Relaxed structures: MgTe

Biaxial strain was applied to MgTe in the (001) plane. Positive strain is tensile. The atoms and the rest of the lattice relaxed, so that the only stress is the imposed one.

MgTe (Fm-3m), relaxed in WC (Quantum ESPRESSO):
{"group": "Fm-3m", "cell": {"a": 5.917}, "sites": [["Mg", "4b", 0, 0, 0.5], ["Te", "4a", 0, 0, 0]]}

MgTe (Fm-3m), relaxed in PBE (CP2K):
{"group": "Fm-3m", "cell": {"a": 6.038}, "sites": [["Mg", "4b", 0, 0, 0.5], ["Te", "4a", 0, 0, 0]]}

MgTe (Fm-3m), +0.5% biaxial strain in the (001) plane, relaxed in PBEsol (VASP):
{"group": "I4/mmm", "cell": {"a": 4.197, "c": 5.891}, "sites": [["Mg", "2a", 0, 0, 0], ["Te", "2b", 0, 0, 0.5]]}

MgTe (Fm-3m), +0.5% biaxial strain in the (001) plane, relaxed in WC (Quantum ESPRESSO):
{"group": "I4/mmm", "cell": {"a": 4.205, "c": 5.902}, "sites": [["Mg", "2a", 0, 0, 0], ["Te", "2b", 0, 0, 0.5]]}

MgTe (Fm-3m), +0.5% biaxial strain in the (001) plane, relaxed in PBE (CP2K):
{"group": "I4/mmm", "cell": {"a": 4.291, "c": 6.024}, "sites": [["Mg", "2a", 0, 0, 0], ["Te", "2b", 0, 0, 0.5]]}

MgTe (Fm-3m), +1% biaxial strain in the (001) plane, relaxed in PBEsol (VASP):
{"group": "I4/mmm", "cell": {"a": 4.218, "c": 5.877}, "sites": [["Mg", "2a", 0, 0, 0], ["Te", "2b", 0, 0, 0.5]]}

MgTe (Fm-3m), +1% biaxial strain in the (001) plane, relaxed in WC (Quantum ESPRESSO):
{"group": "I4/mmm", "cell": {"a": 4.226, "c": 5.887}, "sites": [["Mg", "2a", 0, 0, 0], ["Te", "2b", 0, 0, 0.5]]}

MgTe (Fm-3m), +1% biaxial strain in the (001) plane, relaxed in PBE (CP2K):
{"group": "I4/mmm", "cell": {"a": 4.312, "c": 6.01}, "sites": [["Mg", "2a", 0, 0, 0], ["Te", "2b", 0, 0, 0.5]]}

MgTe (Fm-3m), +1.5% biaxial strain in the (001) plane, relaxed in PBEsol (VASP):
{"group": "I4/mmm", "cell": {"a": 4.239, "c": 5.862}, "sites": [["Mg", "2a", 0, 0, 0], ["Te", "2b", 0, 0, 0.5]]}

MgTe (Fm-3m), +1.5% biaxial strain in the (001) plane, relaxed in WC (Quantum ESPRESSO):
{"group": "I4/mmm", "cell": {"a": 4.247, "c": 5.873}, "sites": [["Mg", "2a", 0, 0, 0], ["Te", "2b", 0, 0, 0.5]]}

MgTe (Fm-3m), +1.5% biaxial strain in the (001) plane, relaxed in PBE (CP2K):
{"group": "I4/mmm", "cell": {"a": 4.333, "c": 5.996}, "sites": [["Mg", "2a", 0, 0, 0], ["Te", "2b", 0, 0, 0.5]]}

MgTe (Fm-3m), +1.5% biaxial strain in the (001) plane, other dimensions held, relaxed in PBEsol (VASP):
{"group": "I4/mmm", "cell": {"a": 4.239, "c": 5.906}, "sites": [["Mg", "2a", 0, 0, 0], ["Te", "2b", 0, 0, 0.5]]}

MgTe (Fm-3m), +1.5% biaxial strain in the (001) plane, other dimensions held, relaxed in WC (Quantum ESPRESSO):
{"group": "I4/mmm", "cell": {"a": 4.247, "c": 5.917}, "sites": [["Mg", "2a", 0, 0, 0], ["Te", "2b", 0, 0, 0.5]]}

MgTe (Fm-3m), +1.5% biaxial strain in the (001) plane, other dimensions held, relaxed in PBE (CP2K):
{"group": "I4/mmm", "cell": {"a": 4.333, "c": 6.038}, "sites": [["Mg", "2a", 0, 0, 0], ["Te", "2b", 0, 0, 0.5]]}
